Relaxed structures: Zn2Ga3AlO8

Biaxial strain was applied to Zn2Ga3AlO8 in the (0001) plane. Positive strain is tensile. Indices refer to the conventional cell of the ordered crystal (R-3m). On the cubic axes of the simpler crystal in which Al and Ga aren't told apart, (0001) is of the type {111}. The atoms and the rest of the lattice relaxed, so that the only stress is the imposed one.

Zn2Ga3AlO8 (R-3m), -3% biaxial strain in the (0001) plane, relaxed in r2SCAN:
{"group": "R-3m", "cell": {"a": 5.686, "c": 14.528}, "sites": [["Al", "3b", 0, 0, 0.5], ["Ga", "9e", 0, 0.5, 0], ["O", "6c", 0, 0, 0.2624], ["O", "18h", 0.0341, 0.517, 0.2505], ["Zn", "6c", 0, 0, 0.1284]]}

Zn2Ga3AlO8 (R-3m), -3% biaxial strain in the (0001) plane, relaxed in PBEsol:
{"group": "R-3m", "cell": {"a": 5.693, "c": 14.555}, "sites": [["Al", "3b", 0, 0, 0.5], ["Ga", "9e", 0, 0.5, 0], ["O", "6c", 0, 0, 0.262], ["O", "18h", 0.0336, 0.5168, 0.2504], ["Zn", "6c", 0, 0, 0.1283]]}

Zn2Ga3AlO8 (R-3m), -1.5% biaxial strain in the (0001) plane, relaxed in r2SCAN:
{"group": "R-3m", "cell": {"a": 5.774, "c": 14.383}, "sites": [["Al", "3b", 0, 0, 0.5], ["Ga", "9e", 0, 0.5, 0], ["O", "6c", 0, 0, 0.2621], ["O", "18h", 0.0352, 0.5176, 0.2507], ["Zn", "6c", 0, 0, 0.1262]]}

Zn2Ga3AlO8 (R-3m), +1.5% biaxial strain in the (0001) plane, relaxed in r2SCAN:
{"group": "R-3m", "cell": {"a": 5.95, "c": 14.109}, "sites": [["Al", "3b", 0, 0, 0.5], ["Ga", "9e", 0, 0.5, 0], ["O", "6c", 0, 0, 0.2614], ["O", "18h", 0.0373, 0.5186, 0.2512], ["Zn", "6c", 0, 0, 0.1226]]}

Zn2Ga3AlO8 (R-3m), +3% biaxial strain in the (0001) plane, relaxed in r2SCAN:
{"group": "R-3m", "cell": {"a": 6.038, "c": 13.979}, "sites": [["Al", "3b", 0, 0, 0.5], ["Ga", "9e", 0, 0.5, 0], ["O", "6c", 0, 0, 0.261], ["O", "18h", 0.0384, 0.5192, 0.2516], ["Zn", "6c", 0, 0, 0.1211]]}

Zn2Ga3AlO8 (R-3m), +3% biaxial strain in the (0001) plane, relaxed in PBEsol:
{"group": "R-3m", "cell": {"a": 6.046, "c": 13.994}, "sites": [["Al", "3b", 0, 0, 0.5], ["Ga", "9e", 0, 0.5, 0], ["O", "6c", 0, 0, 0.2609], ["O", "18h", 0.0376, 0.5188, 0.2514], ["Zn", "6c", 0, 0, 0.1211]]}

Zn2Ga3AlO8 (R-3m), +3% biaxial strain in the (0001) plane, other dimensions held, relaxed in r2SCAN:
{"group": "R-3m", "cell": {"a": 6.038, "c": 14.243}, "sites": [["Al", "3b", 0, 0, 0.5], ["Ga", "9e", 0, 0.5, 0], ["O", "6c", 0, 0, 0.2617], ["O", "18h", 0.0387, 0.5194, 0.2515], ["Zn", "6c", 0, 0, 0.1228]]}

Zn2Ga3AlO8 (R-3m), +3% biaxial strain in the (0001) plane, other dimensions held, relaxed in PBEsol:
{"group": "R-3m", "cell": {"a": 6.046, "c": 14.264}, "sites": [["Al", "3b", 0, 0, 0.5], ["Ga", "9e", 0, 0.5, 0], ["O", "6c", 0, 0, 0.2616], ["O", "18h", 0.0379, 0.519, 0.2514], ["Zn", "6c", 0, 0, 0.1228]]}
